Relaxed structures: SrPdPtAs2

In SrPdPtAs2, one Pt atom in 6 was replaced by Co, Zn or Ag. All runs used one cell of 30 atoms, in which the atoms and the lattice relaxed.

SrPdPtAs2 (Cmme), relaxed in PBEsol (VASP):
{"group": "Cmme", "cell": {"a": 6.256, "b": 6.274, "c": 9.963}, "sites": [["As", "4b", 0.25, 0, 0.5], ["As", "4g", 0, 0.25, 0.8689], ["Pd", "4a", 0.25, 0, 0], ["Pt", "4g", 0, 0.25, 0.6204], ["Sr", "4g", 0, 0.25, 0.249]]}

Co substituting for Pt in SrPdPtAs2 (Cmme), 1 in 6, relaxed in PBEsol (VASP):
{"group": "Cmm2", "cell": {"a": 6.224, "b": 18.717, "c": 9.893}, "sites": [["As", "2a", 0, 0, 0.8444], ["As", "2b", 0, 0.5, 0.1299], ["As", "4c", 0.25, 0.25, 0.5012], ["As", "4e", 0, 0.166, 0.1312], ["As", "4e", 0, 0.3354, 0.8726], ["As", "8f", 0.2391, 0.0791, 0.5064], ["Co", "2a", 0, 0, 0.61], ["Pd", "4c", 0.25, 0.25, 0.0016], ["Pd", "8f", 0.2418, 0.0804, 0.9965], ["Pt", "2b", 0, 0.5, 0.3808], ["Pt", "4e", 0, 0.1653, 0.3812], ["Pt", "4e", 0, 0.335, 0.6217], ["Sr", "2a", 0, 0, 0.2501], ["Sr", "2b", 0, 0.5, 0.7499], ["Sr", "4e", 0, 0.1679, 0.7501], ["Sr", "4e", 0, 0.3353, 0.252]]}

Zn substituting for Pt in SrPdPtAs2 (Cmme), 1 in 6, relaxed in PBEsol (VASP):
{"group": "Cmm2", "cell": {"a": 6.26, "b": 18.853, "c": 9.953}, "sites": [["As", "2a", 0, 0, 0.8729], ["As", "2b", 0, 0.5, 0.13], ["As", "4c", 0.25, 0.25, 0.5012], ["As", "4e", 0, 0.1672, 0.1317], ["As", "4e", 0, 0.3314, 0.8686], ["As", "8f", 0.248, 0.4163, 0.4983], ["Pd", "4c", 0.25, 0.25, 0.9994], ["Pd", "8f", 0.2447, 0.4143, 0.9993], ["Pt", "2b", 0, 0.5, 0.3807], ["Pt", "4e", 0, 0.1668, 0.3813], ["Pt", "4e", 0, 0.3347, 0.6213], ["Sr", "2a", 0, 0, 0.2434], ["Sr", "2b", 0, 0.5, 0.7519], ["Sr", "4e", 0, 0.167, 0.7496], ["Sr", "4e", 0, 0.3332, 0.249], ["Zn", "2a", 0, 0, 0.6265]]}

Ag substituting for Pt in SrPdPtAs2 (Cmme), 1 in 6, relaxed in PBEsol (VASP):
{"group": "Cmm2", "cell": {"a": 6.268, "b": 18.876, "c": 9.996}, "sites": [["Ag", "2a", 0, 0, 0.6342], ["As", "2a", 0, 0, 0.8864], ["As", "2b", 0, 0.5, 0.1281], ["As", "4c", 0.25, 0.25, 0.5003], ["As", "4e", 0, 0.1681, 0.1318], ["As", "4e", 0, 0.3307, 0.8659], ["As", "8f", 0.2449, 0.4154, 0.4958], ["Pd", "4c", 0.25, 0.25, 0.9985], ["Pd", "8f", 0.2437, 0.4127, 0.0012], ["Pt", "2b", 0, 0.5, 0.3773], ["Pt", "4e", 0, 0.1675, 0.3798], ["Pt", "4e", 0, 0.3342, 0.6195], ["Sr", "2a", 0, 0, 0.244], ["Sr", "2b", 0, 0.5, 0.7534], ["Sr", "4e", 0, 0.1668, 0.7495], ["Sr", "4e", 0, 0.3326, 0.2489]]}
